Relaxed structures: AgAlSe2

In AgAlSe2, one Se atom in 16 was replaced by C or O. All runs used one cell of 32 atoms, in which the atoms and the lattice relaxed.

C substituting for Se in AgAlSe2 (I-42d), 1 in 16, relaxed in HSE06:
32
Lattice="5.8208 -6.022 -0.0382 5.8208 6.022 -0.0382 -5.8928 0 10.9067" pbc="T T T"
Ag 5.812 0.084 0.023
Al 2.997 -2.92 0.103
Se 4.006 1.484 1.347
Se 1.587 -1.49 1.386
Se 7.43 -1.51 1.383
Se 4.309 -4.438 1.53
Al 8.737 0.006 2.71
Ag 5.676 3.022 2.684
Al 2.699 0.081 2.834
Ag 6.174 -3.382 3.142
Se 4.373 -1.283 3.928
Se 7.249 1.329 4.028
C 1.428 0.985 4.066
Se 4.304 4.739 4.166
Ag 2.503 2.64 4.952
Al 5.761 0.006 5.346
Al 0.158 0.081 5.298
Ag 3.001 -3 5.41
Se 4.368 1.584 6.565
Se 1.269 -1.49 6.746
Se 1.247 4.512 6.711
Se -1.149 1.484 6.786
Al -0.14 -2.92 8.03
Ag -2.955 0.084 8.11
Ag 2.895 0.061 8.182
Al 0.018 3.039 8.156
Se 1.312 -4.25 9.396
Se -1.518 -1.664 9.519
Se 4.303 -1.748 9.481
Se 1.472 1.772 9.605
Al 2.767 -2.983 10.845
Ag 5.71 0.061 10.781

C substituting for Se in AgAlSe2 (I-42d), 1 in 16, relaxed in PBEsol:
32
Lattice="5.7229 -5.9166 -0.0403 5.7229 5.9166 -0.0403 -5.7975 0 10.9431" pbc="T T T"
Ag 5.742 0.066 0.01
Al 2.949 -2.866 0.113
Se 3.988 1.436 1.328
Se 1.508 -1.467 1.399
Se 7.25 -1.502 1.401
Se 4.285 -4.367 1.539
Al 8.576 0.004 2.719
Ag 5.54 2.977 2.691
Al 2.636 0.107 2.855
Ag 6.031 -3.305 3.196
Se 4.32 -1.309 3.912
Se 7.126 1.377 4.038
C 1.403 1.008 4.078
Se 4.209 4.607 4.204
Ag 2.497 2.611 4.921
Al 0.169 0.107 5.302
Ag 2.988 -2.94 5.426
Al 5.676 0.004 5.357
Se 4.243 1.55 6.578
Se 1.279 4.414 6.715
Se 1.297 -1.467 6.758
Se -1.183 1.436 6.829
Al -0.143 -2.866 8.044
Ag -2.936 0.066 8.147
Ag 2.849 0.062 8.187
Al 0.017 2.988 8.179
Se 1.278 -4.222 9.427
Se 4.227 -1.664 9.51
Se -1.496 -1.588 9.55
Se 1.453 1.694 9.632
Ag -0.118 -5.854 10.873
Al 2.714 -2.929 10.881

C substituting for Se in AgAlSe2 (I-42d), 1 in 16, relaxed in r2SCAN:
32
Lattice="5.8048 -6.007 -0.036 5.8048 6.007 -0.036 -5.8727 0 10.8848" pbc="T T T"
Al 8.631 -2.977 -0.054
Ag 5.801 0.085 0.018
Al 2.984 -2.908 0.106
Se 3.999 1.472 1.338
Se 1.566 -1.483 1.382
Se 7.398 -1.507 1.384
Se 4.3 -4.425 1.526
Al 8.708 0.006 2.707
Ag 5.645 3.014 2.678
Al 2.681 0.087 2.835
Ag 6.133 -3.378 3.179
Se 4.37 -1.287 3.913
Se 7.231 1.341 4.023
C 1.426 0.983 4.059
Se 4.287 4.72 4.169
Ag 2.524 2.629 4.904
Al 5.753 0.006 5.34
Al 0.171 0.087 5.283
Ag 3.011 -2.993 5.404
Se 4.356 1.582 6.557
Se 1.285 -1.483 6.737
Se 1.258 4.5 6.698
Se -1.148 1.472 6.78
Al -0.132 -2.908 8.013
Ag -2.95 0.085 8.101
Al 0.026 3.03 8.136
Ag 2.908 0.062 8.174
Se 1.307 -4.247 9.382
Se -1.511 -1.651 9.502
Se 4.294 -1.746 9.466
Se 1.476 1.76 9.585
Ag 5.68 0.062 10.757

O substituting for Se in AgAlSe2 (I-42d), 1 in 16, relaxed in HSE06:
32
Lattice="5.9986 -6.0533 0.0513 5.9986 6.0533 0.0513 -5.9026 0 10.7468" pbc="T T T"
Al 2.991 -2.994 0.04
Al 2.955 2.986 0.046
Ag 5.879 0.08 0.169
Se 4.323 -4.535 1.332
Se 1.702 -1.537 1.417
Se 7.755 -1.448 1.401
Se 4.047 1.469 1.535
Ag 5.726 -2.655 2.458
Ag 5.96 2.895 2.652
Al 9.053 0.029 2.783
Al 2.729 0.019 2.983
Se 4.638 4.836 3.995
O 1.536 0.592 4.062
Se 7.534 1.302 4.113
Se 4.432 -1.217 4.18
Al 0.343 0.019 5.141
Al 6.015 0.029 5.444
Ag 3.109 -3.158 5.524
Ag 3.344 3.398 5.718
Se -0.976 1.469 6.589
Se 1.37 -1.537 6.707
Se 4.747 1.519 6.844
Se 1.314 4.606 6.775
Ag -2.808 0.08 7.955
Al 0.081 -2.994 8.084
Al 0.116 2.986 8.078
Ag 3.026 -0.075 8.184
Se 1.59 -4.313 9.411
Se -1.416 -1.695 9.436
Se 4.583 -1.82 9.487
Se 1.578 1.74 9.511
Ag 0.142 5.978 10.738

O substituting for Se in AgAlSe2 (I-42d), 1 in 16, relaxed in PBEsol:
32
Lattice="5.935 -5.9236 0.0429 5.935 5.9236 0.0429 -5.8552 0 10.7927" pbc="T T T"
Al 2.958 -2.937 0.037
Ag 5.837 0.007 0.209
Se 4.337 -4.435 1.329
Se 1.635 -1.497 1.409
Se 7.689 -1.423 1.398
Se 4.059 1.403 1.513
Ag 5.599 -2.462 2.352
Ag 5.907 2.81 2.618
Al 8.979 0.042 2.802
Al 2.689 0.031 2.989
Se 4.614 4.67 3.997
O 1.514 0.645 4.074
Se 7.449 1.326 4.117
Se 4.349 -1.254 4.194
Al 0.338 0.031 5.159
Al 5.918 0.042 5.433
Ag 3.056 -3.114 5.574
Ag 3.364 3.461 5.839
Se -1.031 1.403 6.635
Se 1.392 -1.497 6.739
Se 1.273 4.5 6.794
Se 4.625 1.488 6.862
Ag -2.809 0.007 7.939
Al 0.069 -2.937 8.112
Al 0.085 2.9 8.128
Ag 2.976 -0.057 8.217
Se 1.582 -4.289 9.412
Se 4.521 -1.722 9.513
Se -1.414 -1.618 9.47
Se 1.525 1.634 9.572
Al -2.912 2.9 10.813
Ag 0.131 5.867 10.767

O substituting for Se in AgAlSe2 (I-42d), 1 in 16, relaxed in r2SCAN:
32
Lattice="6.0022 -6.0326 0.046 6.0022 6.0326 0.046 -5.9153 0 10.6901" pbc="T T T"
Al 2.999 -2.98 0.039
Al 2.953 2.971 0.035
Ag 5.883 0.074 0.199
Se 4.338 -4.519 1.324
Se 1.7 -1.524 1.405
Se 7.762 -1.447 1.389
Se 4.049 1.466 1.526
Ag 5.733 -2.635 2.437
Ag 5.981 2.87 2.604
Al 9.067 0.027 2.765
Al 2.728 0.027 2.968
O 1.533 0.62 4.038
Se 4.653 4.804 3.959
Se 7.535 1.296 4.083
Se 4.415 -1.229 4.162
Al 0.338 0.027 5.107
Al 6.004 0.027 5.402
Ag 3.088 -3.163 5.517
Ag 3.336 3.397 5.684
Se -0.983 1.466 6.549
Se 1.366 -1.524 6.67
Se 1.307 4.585 6.732
Se 4.731 1.514 6.797
Ag -2.816 0.074 7.876
Al 0.067 -2.98 8.036
Al 0.113 2.971 8.04
Ag 3.022 -0.071 8.142
Se 1.584 -4.311 9.342
Se 4.578 -1.811 9.429
Se -1.425 -1.673 9.383
Se 1.57 1.721 9.469
Ag 0.131 5.962 10.669
